Relaxed structures: KH

In KH, a fraction x of the K atoms was replaced by Na. Every composition used one cell of 8 atoms with 4 of these sites, and the atoms and the lattice relaxed.

KH (Fm-3m), relaxed in r2SCAN+D3(BJ) (GPAW):
{"group": "Fm-3m", "cell": {"a": 5.586}, "sites": [["H", "4b", 0, 0, 0.5], ["K", "4a", 0, 0, 0]]}

K3NaH4 (Pm-3m), unstable to distortion according to a learned potential, relaxed in PBEsol (Quantum ESPRESSO):
{"group": "Pm-3m", "cell": {"a": 5.425}, "sites": [["H", "1b", 0.5, 0.5, 0.5], ["H", "3d", 0, 0, 0.5], ["K", "3c", 0, 0.5, 0.5], ["Na", "1a", 0, 0, 0]]}

K3NaH4 (Pm-3m), unstable to distortion according to a learned potential, relaxed in LDA (GPAW):
{"group": "Pm-3m", "cell": {"a": 5.318}, "sites": [["H", "1b", 0.5, 0.5, 0.5], ["H", "3d", 0, 0, 0.5], ["K", "3c", 0, 0.5, 0.5], ["Na", "1a", 0, 0, 0]]}

K3NaH4 (Pm-3m), unstable to distortion according to a learned potential, relaxed in r2SCAN+D3(BJ) (GPAW):
{"group": "Pm-3m", "cell": {"a": 5.424}, "sites": [["H", "1b", 0.5, 0.5, 0.5], ["H", "3d", 0, 0, 0.5], ["K", "3c", 0, 0.5, 0.5], ["Na", "1a", 0, 0, 0]]}

KNaH2 (P4/mmm), relaxed in PBEsol (Quantum ESPRESSO):
{"group": "P4/mmm", "cell": {"a": 3.717, "c": 5.248}, "sites": [["H", "1b", 0, 0, 0.5], ["H", "1c", 0.5, 0.5, 0], ["K", "1d", 0.5, 0.5, 0.5], ["Na", "1a", 0, 0, 0]]}

KNaH2 (P4/mmm), relaxed in r2SCAN+D3(BJ) (GPAW):
{"group": "P4/mmm", "cell": {"a": 3.706, "c": 5.237}, "sites": [["H", "1b", 0, 0, 0.5], ["H", "1c", 0.5, 0.5, 0], ["K", "1d", 0.5, 0.5, 0.5], ["Na", "1a", 0, 0, 0]]}

KNa3H4 (Pm-3m), relaxed in LDA (GPAW):
{"group": "Pm-3m", "cell": {"a": 4.95}, "sites": [["H", "1a", 0, 0, 0], ["H", "3c", 0, 0.5, 0.5], ["K", "1b", 0.5, 0.5, 0.5], ["Na", "3d", 0, 0, 0.5]]}

KNa3H4 (Pm-3m), relaxed in r2SCAN+D3(BJ) (GPAW):
{"group": "Pm-3m", "cell": {"a": 5.022}, "sites": [["H", "1a", 0, 0, 0], ["H", "3c", 0, 0.5, 0.5], ["K", "1b", 0.5, 0.5, 0.5], ["Na", "3d", 0, 0, 0.5]]}

NaH (Fm-3m), relaxed in r2SCAN+D3(BJ) (GPAW):
{"group": "Fm-3m", "cell": {"a": 4.744}, "sites": [["H", "4b", 0, 0, 0.5], ["Na", "4a", 0, 0, 0]]}
